Relaxed structures: Pb2CdSnSe4

One point defect at a time was put into Pb2CdSnSe4: Pb vacancy; Cu interstitial. The perfect cell has 32 atoms. Its lattice was held, and the atoms relaxed.

A neutral Pb vacancy in Pb2CdSnSe4 (R-3m), 32-atom cell, relaxed in r2SCAN:
{"group": "R3m", "cell": {"a": 8.506, "c": 41.69}, "sites": [["Cd", "3a", 0, 0, 0.0065], ["Cd", "9b", 0.1702, 0.3404, 0.3357], ["Pb", "3a", 0, 0, 0.2552], ["Pb", "9b", 0.0018, 0.5009, 0.7471], ["Pb", "9b", 0.1669, 0.3339, 0.5862], ["Se", "3a", 0, 0, 0.1242], ["Se", "3a", 0, 0, 0.3691], ["Se", "3a", 0, 0, 0.6295], ["Se", "3a", 0, 0, 0.8741], ["Se", "9b", 0.0283, 0.5142, 0.1284], ["Se", "9b", 0.1678, 0.3355, 0.7022], ["Se", "9b", 0.1725, 0.345, 0.9615], ["Se", "9b", 0.1792, 0.3585, 0.2046], ["Sn", "3a", 0, 0, 0.499], ["Sn", "9b", 0.0024, 0.5012, 0.4993]]}

A neutral Pb vacancy in Pb2CdSnSe4 (R-3m), 32-atom cell, relaxed in PBEsol:
{"group": "R3m", "cell": {"a": 8.417, "c": 41.107}, "sites": [["Cd", "3a", 0, 0, 0.9953], ["Cd", "9b", 0.0066, 0.5033, 0.998], ["Pb", "3a", 0, 0, 0.7458], ["Pb", "9b", 0.0008, 0.5004, 0.7472], ["Pb", "9b", 0.1677, 0.3353, 0.5865], ["Se", "3a", 0, 0, 0.1254], ["Se", "3a", 0, 0, 0.3699], ["Se", "3a", 0, 0, 0.6312], ["Se", "3a", 0, 0, 0.8756], ["Se", "9b", 0.0031, 0.5015, 0.6312], ["Se", "9b", 0.0093, 0.5046, 0.3711], ["Se", "9b", 0.0175, 0.5087, 0.1277], ["Se", "9b", 0.1786, 0.3572, 0.2054], ["Sn", "3a", 0, 0, 0.501], ["Sn", "9b", 0.1676, 0.3352, 0.834]]}

A neutral Cu interstitial in Pb2CdSnSe4 (R-3m), 32-atom cell, relaxed in r2SCAN:
{"group": "R3m", "cell": {"a": 8.506, "c": 41.69}, "sites": [["Cd", "3a", 0, 0, 0.4942], ["Cd", "9b", 0.0252, 0.5126, 0.4929], ["Cu", "3a", 0, 0, 0.1787], ["Pb", "3a", 0, 0, 0.2486], ["Pb", "3a", 0, 0, 0.7456], ["Pb", "9b", 0.0011, 0.5005, 0.243], ["Pb", "9b", 0.168, 0.3359, 0.0789], ["Se", "3a", 0, 0, 0.1206], ["Se", "3a", 0, 0, 0.3677], ["Se", "3a", 0, 0, 0.6197], ["Se", "3a", 0, 0, 0.8653], ["Se", "9b", 0.0018, 0.5009, 0.3692], ["Se", "9b", 0.0019, 0.501, 0.1242], ["Se", "9b", 0.0061, 0.5031, 0.8645], ["Se", "9b", 0.0072, 0.5036, 0.6205], ["Sn", "3a", 0, 0, 0.9953], ["Sn", "9b", 0.1677, 0.3353, 0.3282]]}

A neutral Cu interstitial in Pb2CdSnSe4 (R-3m), 32-atom cell, relaxed in PBEsol:
{"group": "R3m", "cell": {"a": 8.417, "c": 41.107}, "sites": [["Cd", "3a", 0, 0, 0.5057], ["Cd", "9b", 0.1783, 0.3566, 0.8408], ["Cu", "3a", 0, 0, 0.8211], ["Pb", "3a", 0, 0, 0.254], ["Pb", "3a", 0, 0, 0.7514], ["Pb", "9b", 0.0038, 0.5019, 0.2546], ["Pb", "9b", 0.1668, 0.3336, 0.0905], ["Se", "3a", 0, 0, 0.1349], ["Se", "3a", 0, 0, 0.3803], ["Se", "3a", 0, 0, 0.6324], ["Se", "3a", 0, 0, 0.8796], ["Se", "9b", 0.1678, 0.3357, 0.964], ["Se", "9b", 0.1682, 0.3363, 0.209], ["Se", "9b", 0.1691, 0.3382, 0.4687], ["Se", "9b", 0.1706, 0.3413, 0.7126], ["Sn", "3a", 0, 0, 0.0042], ["Sn", "9b", 0.0023, 0.5012, 0.0054]]}
